Relaxed structures: NiClI

In a sheet of NiClI, every Cl atom was replaced by F or Br. Each began in the structure of NiClI, and the atoms and the in-plane lattice relaxed within its symmetry.

A sheet of NiClI, spin-polarized, relaxed in PBEsol (VASP):
3
Lattice="3.6612 0 0 -1.8306 3.1707 0 0 0 15.8128" pbc="T T F"
Cl 1.831 1.057 6.532
Ni 0 0 7.726
I 0 2.114 9.298

A sheet of NiFI, spin-polarized, unstable to distortion according to a learned potential, relaxed in PBEsol (VASP):
3
Lattice="3.5254 0 0 -1.7627 3.053 0 0 0 15.5624" pbc="T T F"
F 1.763 1.018 6.654
Ni 0 0 7.467
I 0 2.035 9.047

A sheet of NiBrI, spin-polarized, relaxed in PBEsol (VASP):
3
Lattice="3.7495 0 0 -1.8747 3.2472 0 0 0 15.9085" pbc="T T F"
Br 1.875 1.082 6.489
Ni 0 0 7.828
I 0 2.165 9.346

A sheet of NiBrI, held on the lattice of NiClI, spin-polarized, relaxed in PBEsol (VASP):
3
Lattice="3.6609 0 0 -1.8304 3.1704 0 0 0 15.8128" pbc="T T F"
Br 1.83 1.057 6.422
Ni 0 0 7.785
I 0 2.114 9.349
